BeMg3SeTe3 (P3m1)

BeMg3SeTe3 was modelled from HgZn3SeTe3 (P3m1; itself made from ZnTe by substitution) by replacing Zn by Mg, then replacing Hg by Be.

Method
Our DFT code relaxed the cell in HSE06, with our DFT code's soft PAW datasets, plane waves to 420 eV, Gaussian smearing of 0.02 eV, and energies, forces and stresses corrected to twice the k-points along each axis by r2SCAN's change. That geometry also served for GLLB-SC (GPAW). A copy was also relaxed with r2SCAN (our DFT code) and the machine-learned potential PET-MAD-S 1.6.

Computing times, on virtual CPUs of a shared AMD EPYC server
Method | k-points | One run
HSE06 (our DFT code) | 5×5×2 | 65 s on 2 CPUs
r2SCAN (our DFT code) | 6×6×2 | 30 s on 1 CPU
GLLB-SC (GPAW) | 6×6×2 | not given
DSH (our DFT code) | 4×4×1 | 50 s on 1 CPU
PET-MAD-S 1.6 | n/a | under 1 s on 1 CPU
One run is the wall time to compute the 8-atom cell from scratch, at fixed geometry with those k-points, plus any analysis of its bands, orbitals and charges, which differs between methods. One run of DSH (our DFT code) leaves out the run for its permittivity. Semilocal runs correct the energies, forces and stresses of HSE06 (our DFT code) for a coarse k-mesh, and a single run's time leaves them out.

Spin-orbit coupling is left out of the properties listed below, though the crystal holds Te.

Properties
Property | HSE06 | r2SCAN | PET-MAD-S 1.6 | GLLB-SC
Band gap (eV) | 2.70 | 2.45 | n/a | 3.55
Formation energy (eV/atom) | −0.934 | −0.949 | −0.967 | n/a
Volume per atom (Å³) | 28.87 | 29.00 | 28.99 | n/a
Bulk modulus (GPa) | n/a | n/a | 41 | n/a
Harmonic-mean electron mass (m_e) | n/a | 0.225 | n/a | 0.234
Harmonic-mean hole mass (m_e) | n/a | 0.50 | n/a | 0.53

In HSE06 the gap is direct. AK13 in the program VASP disagrees on the harmonic-mean electron mass, giving 0.333 m_e.

Stability
At 0 K, HSE06 finds no imaginary vibration at the zone centre.

Structure
Trigonal, P3m1 (No. 156), with a = 4.308 Å, c = 14.369 Å
Mg 1b (1/3, 2/3, 0.9875), 1c (2/3, 1/3, 0.2595), 1c (2/3, 1/3, 0.7535)
Se 1c (2/3, 1/3, 0.9322)
Te 1b (1/3, 2/3, 0.1813), 1c (2/3, 1/3, 0.4548), 1b (1/3, 2/3, 0.6756)
Be 1b (1/3, 2/3, 0.5056)

Be has 4 Te at 2.44 to 2.59 Å.